Relaxed structures: La2O2Se

Biaxial strain was applied to La2O2Se in the (10-10) plane. Positive strain is tensile. The atoms and the rest of the lattice relaxed, so that the only stress is the imposed one.

La2O2Se (P-3m1), -0.5% biaxial strain in the (10-10) plane, relaxed in PBEsol (VASP):
{"group": "C2/m", "cell": {"a": 7.039, "b": 4.025, "c": 7.058, "beta": 90.07}, "sites": [["La", "4i", 0.1668, 0.5, 0.7126], ["O", "4i", 0.1659, 0.5, 0.3752], ["Se", "2a", 0, 0, 0]]}

La2O2Se (P-3m1), -0.5% biaxial strain in the (10-10) plane, relaxed in r2SCAN (VASP):
{"group": "C2/m", "cell": {"a": 7.113, "b": 4.068, "c": 7.13, "beta": 90.05}, "sites": [["La", "4i", 0.1668, 0.5, 0.7119], ["O", "4i", 0.1659, 0.5, 0.376], ["Se", "2a", 0, 0, 0]]}

La2O2Se (P-3m1), +0.5% biaxial strain in the (10-10) plane, relaxed in PBEsol (VASP):
{"group": "C2/m", "cell": {"a": 6.976, "b": 4.066, "c": 7.129, "beta": 90.06}, "sites": [["La", "4i", 0.1666, 0.5, 0.2881], ["O", "4i", 0.1675, 0.5, 0.624], ["Se", "2a", 0, 0, 0]]}

La2O2Se (P-3m1), +0.5% biaxial strain in the (10-10) plane, relaxed in r2SCAN (VASP):
{"group": "C2/m", "cell": {"a": 7.051, "b": 4.109, "c": 7.202, "beta": 90.04}, "sites": [["La", "4i", 0.1666, 0.5, 0.2888], ["O", "4i", 0.1674, 0.5, 0.6233], ["Se", "2a", 0, 0, 0]]}

La2O2Se (P-3m1), +1% biaxial strain in the (10-10) plane, relaxed in PBEsol (VASP):
{"group": "C2/m", "cell": {"a": 6.945, "b": 4.086, "c": 7.164, "beta": 90.12}, "sites": [["La", "4i", 0.1665, 0.5, 0.2884], ["O", "4i", 0.1683, 0.5, 0.6237], ["Se", "2a", 0, 0, 0]]}

La2O2Se (P-3m1), +1% biaxial strain in the (10-10) plane, relaxed in r2SCAN (VASP):
{"group": "C2/m", "cell": {"a": 7.02, "b": 4.13, "c": 7.238, "beta": 90.07}, "sites": [["La", "4i", 0.1665, 0.5, 0.2892], ["O", "4i", 0.1681, 0.5, 0.6229], ["Se", "2a", 0, 0, 0]]}

La2O2Se (P-3m1), +1% biaxial strain in the (10-10) plane, other dimensions held, relaxed in PBEsol (VASP):
{"group": "C2/m", "cell": {"a": 7.007, "b": 4.086, "c": 7.164, "beta": 90.0}, "sites": [["La", "4i", 0.1666, 0.5, 0.2888], ["O", "4i", 0.1674, 0.5, 0.6234], ["Se", "2a", 0, 0, 0]]}

La2O2Se (P-3m1), +1% biaxial strain in the (10-10) plane, other dimensions held, relaxed in r2SCAN (VASP):
{"group": "C2/m", "cell": {"a": 7.082, "b": 4.13, "c": 7.238, "beta": 90.0}, "sites": [["La", "4i", 0.1666, 0.5, 0.2895], ["O", "4i", 0.1674, 0.5, 0.6227], ["Se", "2a", 0, 0, 0]]}
